Orthorhombic FePtNi2 from first principles

The starting structure is that of NiFe (P4/mmm), with half of the Fe replaced by Pt in one ordered arrangement.

PBEsol: plane-wave DFT (VASP), gave the structure
SevenNet-l3i5: machine-learned potential, relaxed for itself
r2SCAN+rVV10: meta-GGA DFT (VASP), at the PBEsol geometry

Computing times, on virtual CPUs of a shared server
Method | k-points | One run
PBEsol (VASP) | 14×11×7 | 3.3 min on 1 CPU
r2SCAN+rVV10 (VASP) | 14×11×7 | 12 min on 4 CPUs
SevenNet-l3i5 | n/a | 1.8 s on 1 CPU
One run is the wall time to compute the 4-atom cell from scratch, at fixed geometry with those k-points, plus any analysis of its bands, orbitals and charges, which differs between methods.

The plasma energy is the unscreened one, from the bands' slopes on the Fermi surface, which was sampled on a fine grid of its own, and not on the k-mesh. It is not the plasmon's energy, which is shifted by transitions between bands. Among metals that have been measured, Drude fits to optical data mostly come within 10% of such values for simple and noble metals. They are up to about 40% lower for transition metals and their compounds, and lower still for strongly correlated ones. The mean over directions is a root mean square. Spin-orbit coupling can matter with Pt: in tests on metals with 5d elements, it lowered the plasma energy by 5% typically and 17% at most. Bulk FePtNi2 was computed with parallel spins. At its relaxed geometry under PBEsol, the lower of two antiparallel starts ends about 15 meV per magnetic atom higher, and no other order was tried.

Property | Method and value
Formation energy (eV/atom) | PBEsol gives −0.086, SevenNet-l3i5 gives −0.103
Spin moment per atom (μB) | PBEsol gives 1.07, r2SCAN+rVV10 gives 1.22
Volume per atom (Å³) | PBEsol gives 11.94, SevenNet-l3i5 gives 12.35
Drude plasma energy (mean over directions), in eV | PBEsol gives 5.41

It has no band gap in PBEsol, and the states at the Fermi level are mainly Ni d and Fe d.

At 0 K, SevenNet-l3i5 finds no imaginary vibration in a supercell of 64 atoms.

The crystal is orthorhombic (Pmmm). Its primitive cell in POSCAR format:
FePtNi2
1.0
2.601 0 0
0 3.5172 0
0 0 5.2223
Fe Ni Pt
1 2 1
Direct
0 0 0
0.5 0.5 0.2342
0.5 0.5 0.7658
0 0 0.5